Relaxed structures: VMo3Ga2C2

One point defect at a time was put into VMo3Ga2C2: C vacancy (next to 6 Mo); Mo vacancy (site 2 of 3). The perfect cell has 32 atoms. Its lattice was held, and the atoms relaxed.

A neutral C vacancy (next to 6 Mo) in VMo3Ga2C2 (P3m1), 32-atom cell, relaxed in r2SCAN:
{"group": "P3m1", "cell": {"a": 6.034, "c": 13.04}, "sites": [["C", "1b", "1/3", "2/3", 0.0787], ["C", "3d", 0.3328, 0.1664, 0.0785], ["C", "3d", 0.333, 0.1665, 0.5877], ["Ga", "1a", 0, 0, 0.3383], ["Ga", "1c", "2/3", "1/3", 0.8374], ["Ga", "3d", 0.0011, 0.5006, 0.3349], ["Ga", "3d", 0.1678, 0.3357, 0.8408], ["Mo", "1a", 0, 0, 0.678], ["Mo", "1c", "2/3", "1/3", 0.1704], ["Mo", "1c", "2/3", "1/3", 0.4972], ["Mo", "3d", 0.0194, 0.5097, 0.6741], ["Mo", "3d", 0.1667, 0.3333, 0.1716], ["Mo", "3d", 0.1773, 0.3546, 0.5017], ["V", "1a", 0, 0, 0.9991], ["V", "3d", 0.0001, 0.5001, 0.9988]]}

A neutral C vacancy (next to 6 Mo) in VMo3Ga2C2 (P3m1), 32-atom cell, relaxed in PBEsol:
{"group": "P3m1", "cell": {"a": 5.989, "c": 13.016}, "sites": [["C", "1a", 0, 0, 0.079], ["C", "3d", 0.5001, 0.0002, 0.5877], ["C", "3d", 0.5003, 0.0005, 0.0787], ["Ga", "1b", "1/3", "2/3", 0.8374], ["Ga", "1c", "2/3", "1/3", 0.3385], ["Ga", "3d", 0.1662, 0.3324, 0.3349], ["Ga", "3d", 0.3313, 0.1657, 0.8409], ["Mo", "1b", "1/3", "2/3", 0.1701], ["Mo", "1b", "1/3", "2/3", 0.4973], ["Mo", "1c", "2/3", "1/3", 0.6779], ["Mo", "3d", 0.1579, 0.3159, 0.6745], ["Mo", "3d", 0.3144, 0.1572, 0.5013], ["Mo", "3d", 0.3334, 0.1667, 0.1713], ["V", "1c", "2/3", "1/3", 0.9991], ["V", "3d", 0.1666, 0.3332, 0.9987]]}

A neutral Mo vacancy (site 2 of 3) in VMo3Ga2C2 (P3m1), 32-atom cell, relaxed in r2SCAN:
{"group": "P3m1", "cell": {"a": 6.034, "c": 13.04}, "sites": [["C", "1c", "2/3", "1/3", 0.0799], ["C", "1c", "2/3", "1/3", 0.5859], ["C", "3d", 0.1606, 0.3213, 0.5831], ["C", "3d", 0.1665, 0.333, 0.0787], ["Ga", "1a", 0, 0, 0.8406], ["Ga", "1b", "1/3", "2/3", 0.3375], ["Ga", "3d", 0.325, 0.1625, 0.3377], ["Ga", "3d", 0.5009, 0.0018, 0.8406], ["Mo", "1a", 0, 0, 0.1733], ["Mo", "1b", "1/3", "2/3", 0.6782], ["Mo", "3d", 0.002, 0.501, 0.1712], ["Mo", "3d", 0.0112, 0.5056, 0.5009], ["Mo", "3d", 0.324, 0.162, 0.6754], ["V", "1b", "1/3", "2/3", 0.9981], ["V", "3d", 0.3343, 0.1672, 0.9995]]}

A neutral Mo vacancy (site 2 of 3) in VMo3Ga2C2 (P3m1), 32-atom cell, relaxed in PBEsol:
{"group": "P3m1", "cell": {"a": 5.989, "c": 13.016}, "sites": [["C", "1c", "2/3", "1/3", 0.0803], ["C", "1c", "2/3", "1/3", 0.5864], ["C", "3d", 0.1596, 0.3193, 0.5826], ["C", "3d", 0.1664, 0.3329, 0.0792], ["Ga", "1a", 0, 0, 0.8409], ["Ga", "1b", "1/3", "2/3", 0.3373], ["Ga", "3d", 0.3247, 0.1623, 0.3382], ["Ga", "3d", 0.5002, 0.0005, 0.8406], ["Mo", "1a", 0, 0, 0.1729], ["Mo", "1b", "1/3", "2/3", 0.6768], ["Mo", "3d", 0.0018, 0.5009, 0.1711], ["Mo", "3d", 0.0102, 0.5051, 0.5006], ["Mo", "3d", 0.3245, 0.1622, 0.6755], ["V", "1b", "1/3", "2/3", 0.9985], ["V", "3d", 0.3345, 0.1672, 0.9995]]}
